Trigonal In3GaS4 from first principles

This crystal was derived from In3GaSe4 (P3m1; itself made from InSe by substitution) by replacing Se by S.

Method
Structure relaxed by PBE+D3(BJ) in the program GPAW. Also run on that structure: the hybrid PBE0@PBE (GPAW).

Computing times, on virtual CPUs of a shared server
Method | k-points | One run
PBE+D3(BJ) (GPAW) | 8×8×2 | 99 s on 2 CPUs
PBE0@PBE (GPAW) | 4×4×1 | 54 s on 2 CPUs
One run is the wall time to compute the 8-atom cell from scratch, at fixed geometry with those k-points, plus any analysis of its bands, orbitals and charges, which differs between methods.

The formation energy's elemental references include the S8 molecule.

Structure
{"space_group": "P3m1 (No. 156)", "abc_angstrom": [3.798, 3.798, 15.991], "angles": [90, 90, 120], "sites": [["Ga", "1b", 0.3333, 0.6667, 0.1634], ["S", "1b", 0.3333, 0.6667, 0.5876], ["S", "1c", 0.6667, 0.3333, 0.1004], ["S", "1c", 0.6667, 0.3333, 0.404], ["S", "1b", 0.3333, 0.6667, 0.915], ["In", "1b", 0.3333, 0.6667, 0.3274], ["In", "1c", 0.6667, 0.3333, 0.8381], ["In", "1c", 0.6667, 0.3333, 0.6641]]}

Properties
Property | PBE+D3(BJ) | PBE0@PBE
Band gap (eV) | 0.84 | 2.29
Formation energy (eV/atom) | −0.621 | n/a
Volume per atom (Å³) | 24.97 | n/a
Harmonic-mean electron mass (m_e) | 0.153 | n/a
Harmonic-mean hole mass (m_e) | 0.29 | n/a

In PBE+D3(BJ) the gap is direct; the valence edge is mainly S p; the conduction edge is mainly S s, Ga s and In s.